LiHfRhGe (F-43m)

The starting structure is a calculated one from the Open Quantum Materials Database.

Method
The geometry is from r2SCAN (VASP, 520 eV cutoff) under symmetry constraints. Values from the hybrid HSE06 (VASP) follow a separate relaxation.

Computing times, on virtual CPUs of a shared Intel Xeon server
Method | k-points | One run
r2SCAN (VASP) | 9×9×9 | not given
MS2 (GPAW) | 9×9×9 | 61 s on 2 CPUs
MS1 (VASP) | 9×9×9 | not given
revPBE0 (VASP) | 4×4×4 | not given
HSE06 (VASP) | 4×4×4 | not given
RPA@r2SCAN (VASP) | n/a | not given
PBEsol+DMFT (w2dynamics) | 16×16×16 | not given
One run is the wall time to compute the 4-atom cell from scratch, at fixed geometry with those k-points, plus any analysis of its bands, orbitals and charges, which differs between methods. Semilocal runs correct the energies, forces and stresses of revPBE0 (VASP) and HSE06 (VASP) for a coarse k-mesh, and a single run's time leaves them out. The RPA's time for a cell covers about twenty starts of its program, on the primitive cell and several k-meshes, which count as one run. DMFT's k-points and times are for primitive cells, which can have fewer atoms, and one run covers its bands and all the iterations of its loop.

A mobility here is the drift mobility that phonons alone allow, with no impurities, defects or alloy disorder; a Hall mobility can be 0.6 to 2 times that. It is from the Boltzmann equation at the r2SCAN geometry, with bands fitted to a separate HSE06 run and spin–orbit coupling added. The phonons and couplings are PBEsol's, as the program for them takes no meta-GGA. The phonons are adjusted to match the speeds of sound and zone-centre vibrations of r2SCAN (VASP), and PBEsol's permittivity is lowered by a rule tuned to measured ones. In tests with r2SCAN the mobility was 0.7 to 1.2 times the highest measured one for the purest crystals (Si, Ge, GaAs and InP). Across 33 crystals this ratio was typically 1.3, as it was with PBEsol, and between 0.8 and 5 in four cases out of five. A change of under about 10% can be numerical. For holes, two kinds of valley lie so close in energy that HSE06's usual error could change the mobility greatly. The HSE06 k-mesh is coarse, which can put its gap about 0.05 eV off.

Structure
The crystal is cubic (F-43m). Its primitive cell in JSON:
{"lattice_angstrom": [[0.0, 3.0905, 3.0905], [3.0905, 0.0, 3.0905], [3.0905, 3.0905, 0.0]], "species": ["Li", "Ge", "Rh", "Hf"], "fractional": [[0.0, 0.0, 0.0], [0.25, 0.25, 0.25], [0.5, 0.5, 0.5], [0.75, 0.75, 0.75]]}

Properties
Band gap (eV): r2SCAN gives 1.76, HSE06 gives 2.06
Formation energy (eV/atom): r2SCAN gives −0.791, HSE06 gives −0.898
Volume per atom (Å³): r2SCAN gives 14.76, HSE06 gives 14.65
Electron mobility at 300 K (mean over directions), in cm²/(V s): r2SCAN gives 43.1

In r2SCAN the gap is indirect. revPBE0 typically makes a semiconductor's gap 0.6 eV too wide. The hybrid revPBE0 in the program VASP disagrees on the band gap, giving 2.70 eV. Dynamical mean-field theory (PBEsol+DMFT in w2dynamics; U = 4.5 eV and J = 0.67 eV on Rh d) describes the paramagnet at 600 K. Such results depend on U and J, and a gap is typically 0.6 eV off. The paramagnet is an insulator, whose states are 24% Rh d just below the gap and 27% just above. It has a gap of about 1.5 eV and no large unscreened d moment.

Stability
At 0 K, r2SCAN finds no imaginary vibration at the zone centre. The RPA's numerical error is about 5 meV per atom in a crystal with a clear gap and 15 in one without, or at times three times that, so it doesn't resolve smaller differences. In RPA@r2SCAN (VASP), at the r2SCAN geometry, this crystal's formation energy from the elements is −0.735 eV/atom.